Relaxed structures: SiGe

In SiGe, every Ge atom was replaced by C or Sn. Each began in the structure of SiGe, and the atoms and the lattice relaxed within its symmetry.

SiGe (P63mc), relaxed in MS2 (GPAW):
{"group": "P6_3mc", "cell": {"a": 3.912, "c": 6.457}, "sites": [["Ge", "2b", "1/3", "2/3", 0.0004], ["Si", "2b", "1/3", "2/3", 0.3746]]}
